Relaxed structures: LuAu

In LuAu, every Au atom was replaced by Mg, Ag or Hg. Each began in the structure of LuAu, and the atoms and the lattice relaxed within its symmetry.

LuAu (Pm-3m), relaxed in PBE (VASP):
{"group": "Pm-3m", "cell": {"a": 3.526}, "sites": [["Au", "1a", 0, 0, 0], ["Lu", "1b", 0.5, 0.5, 0.5]]}

LuAg (Pm-3m), relaxed in PBE (VASP):
{"group": "Pm-3m", "cell": {"a": 3.562}, "sites": [["Ag", "1a", 0, 0, 0], ["Lu", "1b", 0.5, 0.5, 0.5]]}

LuHg (Pm-3m), relaxed in PBE (VASP):
{"group": "Pm-3m", "cell": {"a": 3.648}, "sites": [["Hg", "1a", 0, 0, 0], ["Lu", "1b", 0.5, 0.5, 0.5]]}

LuHg (Pm-3m), held on the lattice of LuAu, relaxed in PBE (VASP):
{"group": "Pm-3m", "cell": {"a": 3.526}, "sites": [["Hg", "1a", 0, 0, 0], ["Lu", "1b", 0.5, 0.5, 0.5]]}
